Relaxed structures: Mg3GaSn4

In Mg3GaSn4, every Ga atom was replaced by Al or In. Each began in the structure of Mg3GaSn4, and the atoms and the lattice relaxed within its symmetry.

Mg3GaSn4 (Pmmm), relaxed in BEEF-vdW (VASP):
{"group": "Pmmm", "cell": {"a": 4.412, "b": 4.583, "c": 9.697}, "sites": [["Ga", "1c", 0, 0, 0.5], ["Mg", "1a", 0, 0, 0], ["Mg", "2r", 0, 0.5, 0.2548], ["Sn", "1f", 0.5, 0.5, 0], ["Sn", "1h", 0.5, 0.5, 0.5], ["Sn", "2s", 0.5, 0, 0.249]]}

Mg3AlSn4 (Pmmm), relaxed in PBEsol (VASP):
{"group": "Pmmm", "cell": {"a": 4.204, "b": 4.594, "c": 9.445}, "sites": [["Al", "1c", 0, 0, 0.5], ["Mg", "1a", 0, 0, 0], ["Mg", "2r", 0, 0.5, 0.2539], ["Sn", "1f", 0.5, 0.5, 0], ["Sn", "1h", 0.5, 0.5, 0.5], ["Sn", "2s", 0.5, 0, 0.2527]]}

Mg3AlSn4 (Pmmm), relaxed in BEEF-vdW (VASP):
{"group": "Pmmm", "cell": {"a": 4.274, "b": 4.683, "c": 9.613}, "sites": [["Al", "1c", 0, 0, 0.5], ["Mg", "1a", 0, 0, 0], ["Mg", "2r", 0, 0.5, 0.2542], ["Sn", "1f", 0.5, 0.5, 0], ["Sn", "1h", 0.5, 0.5, 0.5], ["Sn", "2s", 0.5, 0, 0.2532]]}

Mg3InSn4 (Pmmm), relaxed in PBEsol (VASP):
{"group": "Pmmm", "cell": {"a": 4.327, "b": 4.547, "c": 9.712}, "sites": [["In", "1c", 0, 0, 0.5], ["Mg", "1a", 0, 0, 0], ["Mg", "2r", 0, 0.5, 0.2488], ["Sn", "1f", 0.5, 0.5, 0], ["Sn", "1h", 0.5, 0.5, 0.5], ["Sn", "2s", 0.5, 0, 0.2415]]}

Mg3InSn4 (Pmmm), relaxed in BEEF-vdW (VASP):
{"group": "Pmmm", "cell": {"a": 4.439, "b": 4.616, "c": 9.975}, "sites": [["In", "1c", 0, 0, 0.5], ["Mg", "1a", 0, 0, 0], ["Mg", "2r", 0, 0.5, 0.2456], ["Sn", "1f", 0.5, 0.5, 0], ["Sn", "1h", 0.5, 0.5, 0.5], ["Sn", "2s", 0.5, 0, 0.2401]]}
